Relaxed structures: Al6N5As

Biaxial strain was applied to Al6N5As in the (0001) plane. Positive strain is tensile. Indices refer to the conventional cell of the ordered crystal (R3). The atoms and the rest of the lattice relaxed, so that the only stress is the imposed one.

Al6N5As (R3), -1% biaxial strain in the (0001) plane, relaxed in HSE06 (VASP):
{"group": "R3", "cell": {"a": 5.573, "c": 15.745}, "sites": [["Al", "3a", 0, 0, 0.1611], ["Al", "3a", 0, 0, 0.5075], ["Al", "3a", 0, 0, 0.8461], ["Al", "9b", 0.0632, 0.7225, 0.9949], ["As", "3a", 0, 0, 0.7015], ["N", "3a", 0, 0, 0.0371], ["N", "3a", 0, 0, 0.38], ["N", "9b", 0.0177, 0.6748, 0.874]]}

Al6N5As (R3), -1% biaxial strain in the (0001) plane, relaxed in PBEsol (Quantum ESPRESSO):
{"group": "R3", "cell": {"a": 5.589, "c": 15.785}, "sites": [["Al", "3a", 0, 0, 0.1608], ["Al", "3a", 0, 0, 0.5082], ["Al", "3a", 0, 0, 0.8457], ["Al", "9b", 0.0653, 0.7242, 0.9949], ["As", "3a", 0, 0, 0.7007], ["N", "3a", 0, 0, 0.0374], ["N", "3a", 0, 0, 0.381], ["N", "9b", 0.0182, 0.6751, 0.8739]]}

Al6N5As (R3), -1% biaxial strain in the (0001) plane, relaxed in r2SCAN (VASP):
{"group": "R3", "cell": {"a": 5.578, "c": 15.757}, "sites": [["Al", "3a", 0, 0, 0.1611], ["Al", "3a", 0, 0, 0.5073], ["Al", "3a", 0, 0, 0.8462], ["Al", "9b", 0.0623, 0.7216, 0.9949], ["As", "3a", 0, 0, 0.7017], ["N", "3a", 0, 0, 0.0371], ["N", "3a", 0, 0, 0.3798], ["N", "9b", 0.0176, 0.6748, 0.874]]}

Al6N5As (R3), -0.5% biaxial strain in the (0001) plane, relaxed in HSE06 (VASP):
{"group": "R3", "cell": {"a": 5.601, "c": 15.704}, "sites": [["Al", "3a", 0, 0, 0.1613], ["Al", "3a", 0, 0, 0.5077], ["Al", "3a", 0, 0, 0.8463], ["Al", "9b", 0.0629, 0.7221, 0.9951], ["As", "3a", 0, 0, 0.7012], ["N", "3a", 0, 0, 0.0368], ["N", "3a", 0, 0, 0.3798], ["N", "9b", 0.0181, 0.6752, 0.8738]]}

Al6N5As (R3), -0.5% biaxial strain in the (0001) plane, relaxed in PBEsol (Quantum ESPRESSO):
{"group": "R3", "cell": {"a": 5.617, "c": 15.741}, "sites": [["Al", "3a", 0, 0, 0.161], ["Al", "3a", 0, 0, 0.5085], ["Al", "3a", 0, 0, 0.8459], ["Al", "9b", 0.065, 0.7238, 0.9951], ["As", "3a", 0, 0, 0.7003], ["N", "3a", 0, 0, 0.037], ["N", "3a", 0, 0, 0.3808], ["N", "9b", 0.0187, 0.6756, 0.8737]]}

Al6N5As (R3), -0.5% biaxial strain in the (0001) plane, relaxed in r2SCAN (VASP):
{"group": "R3", "cell": {"a": 5.606, "c": 15.716}, "sites": [["Al", "3a", 0, 0, 0.1537], ["Al", "3a", 0, 0, 0.4924], ["Al", "3a", 0, 0, 0.8387], ["Al", "9b", 0.0074, 0.612, 0.3382], ["As", "3a", 0, 0, 0.2987], ["N", "3a", 0, 0, 0.6203], ["N", "3a", 0, 0, 0.9631], ["N", "9b", 0.0087, 0.6848, 0.7928]]}

Al6N5As (R3), +0.5% biaxial strain in the (0001) plane, relaxed in HSE06 (VASP):
{"group": "R3", "cell": {"a": 5.657, "c": 15.618}, "sites": [["Al", "3a", 0, 0, 0.1533], ["Al", "3a", 0, 0, 0.4917], ["Al", "3a", 0, 0, 0.8384], ["Al", "9b", 0.0076, 0.6118, 0.3378], ["As", "3a", 0, 0, 0.2996], ["N", "3a", 0, 0, 0.6204], ["N", "3a", 0, 0, 0.9637], ["N", "9b", 0.0095, 0.6571, 0.4598]]}

Al6N5As (R3), +0.5% biaxial strain in the (0001) plane, relaxed in PBEsol (Quantum ESPRESSO):
{"group": "R3", "cell": {"a": 5.674, "c": 15.65}, "sites": [["Al", "3a", 0, 0, 0.1614], ["Al", "3a", 0, 0, 0.5091], ["Al", "3a", 0, 0, 0.8463], ["Al", "9b", 0.0644, 0.7232, 0.9956], ["As", "3a", 0, 0, 0.6995], ["N", "3a", 0, 0, 0.0365], ["N", "3a", 0, 0, 0.3805], ["N", "9b", 0.0197, 0.6767, 0.8733]]}

Al6N5As (R3), +0.5% biaxial strain in the (0001) plane, relaxed in r2SCAN (VASP):
{"group": "R3", "cell": {"a": 5.663, "c": 15.63}, "sites": [["Al", "3a", 0, 0, 0.1617], ["Al", "3a", 0, 0, 0.5082], ["Al", "3a", 0, 0, 0.8466], ["Al", "9b", 0.0616, 0.7208, 0.9956], ["As", "3a", 0, 0, 0.7005], ["N", "3a", 0, 0, 0.0363], ["N", "3a", 0, 0, 0.3795], ["N", "9b", 0.0192, 0.6765, 0.8735]]}

Al6N5As (R3), +1% biaxial strain in the (0001) plane, relaxed in HSE06 (VASP):
{"group": "R3", "cell": {"a": 5.686, "c": 15.574}, "sites": [["Al", "3a", 0, 0, 0.1532], ["Al", "3a", 0, 0, 0.4915], ["Al", "3a", 0, 0, 0.8382], ["Al", "9b", 0.0076, 0.6121, 0.3376], ["As", "3a", 0, 0, 0.3], ["N", "3a", 0, 0, 0.6205], ["N", "3a", 0, 0, 0.964], ["N", "9b", 0.0094, 0.6565, 0.46]]}

Al6N5As (R3), +1% biaxial strain in the (0001) plane, relaxed in PBEsol (Quantum ESPRESSO):
{"group": "R3", "cell": {"a": 5.702, "c": 15.602}, "sites": [["Al", "3a", 0, 0, 0.1616], ["Al", "3a", 0, 0, 0.5095], ["Al", "3a", 0, 0, 0.8465], ["Al", "9b", 0.0642, 0.7229, 0.9958], ["As", "3a", 0, 0, 0.699], ["N", "3a", 0, 0, 0.0362], ["N", "3a", 0, 0, 0.3804], ["N", "9b", 0.0203, 0.6773, 0.8732]]}

Al6N5As (R3), +1% biaxial strain in the (0001) plane, relaxed in r2SCAN (VASP):
{"group": "R3", "cell": {"a": 5.691, "c": 15.585}, "sites": [["Al", "3a", 0, 0, 0.1532], ["Al", "3a", 0, 0, 0.4914], ["Al", "3a", 0, 0, 0.8382], ["Al", "9b", 0.0075, 0.6127, 0.3375], ["As", "3a", 0, 0, 0.3], ["N", "3a", 0, 0, 0.6206], ["N", "3a", 0, 0, 0.9639], ["N", "9b", 0.0093, 0.6562, 0.46]]}

Al6N5As (R3), +1% biaxial strain in the (0001) plane, other dimensions held, relaxed in HSE06 (VASP):
{"group": "R3", "cell": {"a": 5.686, "c": 15.661}, "sites": [["Al", "3a", 0, 0, 0.1532], ["Al", "3a", 0, 0, 0.4919], ["Al", "3a", 0, 0, 0.8382], ["Al", "9b", 0.0074, 0.6123, 0.3377], ["As", "3a", 0, 0, 0.2995], ["N", "3a", 0, 0, 0.6208], ["N", "3a", 0, 0, 0.9638], ["N", "9b", 0.0094, 0.6569, 0.4598]]}

Al6N5As (R3), +1% biaxial strain in the (0001) plane, other dimensions held, relaxed in PBEsol (Quantum ESPRESSO):
{"group": "R3", "cell": {"a": 5.702, "c": 15.696}, "sites": [["Al", "3a", 0, 0, 0.1616], ["Al", "3a", 0, 0, 0.5089], ["Al", "3a", 0, 0, 0.8464], ["Al", "9b", 0.0637, 0.7227, 0.9956], ["As", "3a", 0, 0, 0.6996], ["N", "3a", 0, 0, 0.0364], ["N", "3a", 0, 0, 0.3802], ["N", "9b", 0.0198, 0.6769, 0.8734]]}

Al6N5As (R3), +1% biaxial strain in the (0001) plane, other dimensions held, relaxed in r2SCAN (VASP):
{"group": "R3", "cell": {"a": 5.691, "c": 15.674}, "sites": [["Al", "3a", 0, 0, 0.1533], ["Al", "3a", 0, 0, 0.492], ["Al", "3a", 0, 0, 0.8382], ["Al", "9b", 0.0073, 0.613, 0.3377], ["As", "3a", 0, 0, 0.2995], ["N", "3a", 0, 0, 0.6208], ["N", "3a", 0, 0, 0.9637], ["N", "9b", 0.0093, 0.6566, 0.4598]]}
